Relaxed structures: Ti2ZrCN2

Films of Ti2ZrCN2 with (110) faces were cut to different thicknesses. Each has the bulk's composition, and bare surfaces. The in-plane lattice was held at the bulk's, and all atoms relaxed.

The (110) surface of Ti2ZrCN2 (I4mm), 4.4 Å film, relaxed in r2SCAN (VASP):
12
Lattice="4.3995 0 0 -2.1997 6.6574 0 0 0 15.1835" pbc="T T F"
C 2.2 2.28 6.438
Zr 2.2 0.017 6.491
N 0 4.387 6.512
Ti 0 2.303 6.621
Ti 2.2 4.351 6.637
N 2.2 6.634 6.562
Ti 0 4.351 8.546
Ti 2.2 2.303 8.563
N 0 6.634 8.622
Zr 0 0.017 8.692
C 0 2.28 8.746
N 2.2 4.387 8.672

The (110) surface of Ti2ZrCN2 (I4mm), 4.4 Å film, relaxed in PBEsol (Quantum ESPRESSO):
12
Lattice="4.3662 0 0 -2.1831 6.5947 0 0 0 15.1835" pbc="T T F"
Zr 2.183 0.01 6.508
C 2.183 2.264 6.458
N 0 4.338 6.525
N 2.183 6.578 6.529
Ti 0 2.263 6.628
Ti 2.183 4.331 6.645
Ti 0 4.331 8.538
Ti 2.183 2.263 8.556
Zr 0 0.01 8.675
C 0 2.264 8.726
N 2.183 4.338 8.659
N 0 6.578 8.654

The (110) surface of Ti2ZrCN2 (I4mm), 6.6 Å film, relaxed in r2SCAN (VASP):
18
Lattice="4.3995 0 0 -2.1997 6.6574 0 0 0 17.367" pbc="T T F"
N 2.2 6.613 6.404
Zr 2.2 0.01 6.507
C 2.2 2.297 6.453
N 0 4.378 6.529
Ti 0 2.318 6.628
Ti 2.2 4.357 6.683
Zr 0 0.04 8.684
C 0 2.274 8.684
Ti 2.2 2.259 8.684
Ti 0 4.364 8.684
N 2.2 4.406 8.684
N 0 6.628 8.684
Ti 0 2.318 10.739
Ti 2.2 4.357 10.684
N 0 4.378 10.838
Zr 2.2 0.01 10.86
C 2.2 2.297 10.914
N 2.2 6.613 10.963

The (110) surface of Ti2ZrCN2 (I4mm), 6.6 Å film, relaxed in PBEsol (Quantum ESPRESSO):
18
Lattice="4.3662 0 0 -2.1831 6.5947 0 0 0 17.367" pbc="T T F"
N 2.183 6.566 6.408
Zr 2.183 0.001 6.528
C 2.183 2.276 6.485
N 0 4.329 6.54
Ti 0 2.284 6.643
Ti 2.183 4.33 6.698
Zr 0 0.025 8.684
Ti 2.183 2.232 8.684
C 0 2.255 8.684
Ti 0 4.341 8.684
N 2.183 4.355 8.684
N 0 6.571 8.684
Ti 0 2.284 10.724
Ti 2.183 4.33 10.669
Zr 2.183 0.001 10.839
N 0 4.329 10.827
C 2.183 2.276 10.882
N 2.183 6.566 10.959

The (110) surface of Ti2ZrCN2 (I4mm), 8.7 Å film, relaxed in r2SCAN (VASP):
24
Lattice="4.3995 0 0 -2.1997 6.6574 0 0 0 19.5505" pbc="T T F"
C 2.2 2.302 6.447
N 2.2 6.594 6.424
Zr 2.2 0.012 6.484
Ti 0 2.33 6.638
N 0 4.382 6.576
Ti 2.2 4.356 6.693
N 0 6.626 8.587
Zr 0 0.046 8.696
C 0 2.276 8.662
Ti 2.2 2.265 8.724
Ti 0 4.348 8.741
N 2.2 4.408 8.665
Ti 0 2.265 10.827
Ti 2.2 4.348 10.81
Zr 2.2 0.046 10.854
C 2.2 2.276 10.888
N 0 4.408 10.885
N 2.2 6.626 10.964
Ti 2.2 2.33 12.912
Ti 0 4.356 12.858
N 2.2 4.382 12.975
Zr 0 0.012 13.067
C 0 2.302 13.103
N 0 6.594 13.127

The (110) surface of Ti2ZrCN2 (I4mm), 8.7 Å film, relaxed in PBEsol (Quantum ESPRESSO):
24
Lattice="4.3662 0 0 -2.1831 6.5947 0 0 0 19.5505" pbc="T T F"
N 2.183 6.545 6.438
Zr 2.183 0.005 6.51
C 2.183 2.282 6.484
N 0 4.336 6.597
Ti 0 2.296 6.664
Ti 2.183 4.328 6.717
N 0 6.567 8.598
Zr 0 0.035 8.708
Ti 2.183 2.24 8.729
C 0 2.257 8.677
Ti 0 4.32 8.75
N 2.183 4.358 8.677
Zr 2.183 0.035 10.843
Ti 0 2.24 10.821
Ti 2.183 4.32 10.801
C 2.183 2.257 10.874
N 0 4.358 10.874
N 2.183 6.567 10.952
Ti 0 4.328 12.833
Ti 2.183 2.296 12.887
Zr 0 0.005 13.041
N 2.183 4.336 12.953
C 0 2.282 13.067
N 0 6.545 13.112
